InGa2AlSb4 (R3m)

The starting structure is that of GaSb (F-43m), with 1/4 of the Ga replaced by In and 1/4 of the Ga replaced by Al in one ordered arrangement.

VASP relaxed the cell in PBEsol, with PBE PAW potentials (Al, Ga_d, In_d, Sb), a 450 eV cutoff, Gaussian smearing of 0.02 eV. A copy was also relaxed with the machine-learned potential MACE-MPA-0.

Computing times, on virtual CPUs of a shared server
Method | k-points | One run
PBEsol (VASP) | 6×6×6 | 4.7 min on 1 CPU
SCAN (VASP) | 6×6×6 | 16 min on 2 CPUs
MACE-MPA-0 | n/a | under 1 s on 1 CPU
One run is the wall time to compute the 8-atom cell from scratch, at fixed geometry with those k-points, plus any analysis of its bands, orbitals and charges, which differs between methods.

The crystal is trigonal, R3m (No. 160, hexagonal axes), with a = 4.406 Å, c = 43.186 Å. Its sites are Al 3a (0, 0, 0.7477); Ga 3a (0, 0, 0.9997), 3a (0, 0, 0.2521); In 3a (0, 0, 0.5008); Sb 3a (0, 0, 0.3134), 3a (0, 0, 0.5659), 3a (0, 0, 0.8093), 3a (0, 0, 0.0612). Al has 4 Sb at 2.66 to 2.68 Å; In has 4 Sb at 2.76 to 2.81 Å; Ga has 4 Sb at 2.65 to 2.68 Å.

Formation energy (eV/atom): PBEsol gives −0.087, MACE-MPA-0 gives −0.141
Volume per atom (Å³): PBEsol gives 30.25, MACE-MPA-0 gives 31.33
Bulk modulus (GPa): PBEsol gives 49, MACE-MPA-0 gives 47
Highest TO phonon at Γ (cm⁻¹): PBEsol gives 316, MACE-MPA-0 gives 287

It has no band gap in PBEsol.

At 0 K, PBEsol finds no imaginary vibration at the zone centre.